Computed properties of BaSr3Sn2O8 (Cm)

BaSr3Sn2O8 was built from Sr2SnO4 (Cmce) by replacing 25% of the Sr by Ba in an ordered pattern.

Method
VASP relaxed the cell in PBEsol, with PBE PAW potentials (O, Sr_sv, Sn_d, Ba_sv_GW), a 520 eV cutoff, Gaussian smearing of 0.02 eV. That geometry also served for the hybrid HSE06 (VASP). A copy was also relaxed with the machine-learned potential SevenNet-l3i5.

Computing times, on virtual CPUs of a shared Intel Xeon server
Method | k-points | One run
PBEsol (VASP) | 5×5×5 | 4.5 min on 2 CPUs
r2SCAN (VASP) | 5×5×5 | 3 min on 6 CPUs
MGGAC (VASP) | 5×5×5 | 7.7 min on 2 CPUs
PBE0 (VASP) | 3×3×3 | 7.3 min on 16 CPUs
HSE06 (VASP) | 3×3×3 | 10 min on 16 CPUs
SevenNet-l3i5 | n/a | under 1 s on 1 CPU
One run is the wall time to compute the 14-atom cell from scratch, at fixed geometry with those k-points, plus any analysis of its bands, orbitals and charges, which differs between methods.

Structure
The crystal is monoclinic (Cm). Its primitive cell in fractional coordinates:
a, b, c = 6.94, 6.94, 5.848 Å; α, β, γ = 89.84°, 90.16°, 130.94°
O 0.2685 0.2305 0.7496
O 0.7419 0.7696 0.2565
O 0.2304 0.2581 0.2565
O 0.7695 0.7315 0.7496
O 0.3372 0.6628 0.5322
O 0.6638 0.3362 0.45
O 0.1585 0.8415 0.0502
O 0.8364 0.1636 0.9503
Ba 0.3505 0.6495 0.9931
Sr 0.6452 0.3548 0.0157
Sr 0.1448 0.8552 0.484
Sr 0.8536 0.1464 0.5121
Sn 0.501 0.499 0.5006
Sn 0.9987 0.0013 0.9996

Properties
Method | Band gap (eV) | Formation energy (eV/atom) | Volume per atom (Å³) | Harmonic-mean electron mass (m_e)
PBEsol | 2.82 | −2.495 | 15.20 | 0.396
HSE06 | 4.49 | n/a | n/a | n/a
SevenNet-l3i5 | n/a | −2.365 | 15.86 | n/a

In PBEsol the gap is indirect; the valence edge is mainly O p; the conduction edge is mainly Sn s, O p and O s.

Stability
At 0 K, SevenNet-l3i5 finds it unstable, with imaginary vibration at the zone centre (down to 39i cm⁻¹). Its PBEsol energy of mixing from Sr2SnO4 and Ba2SnO4 in the Cmce structure is +9 meV/atom.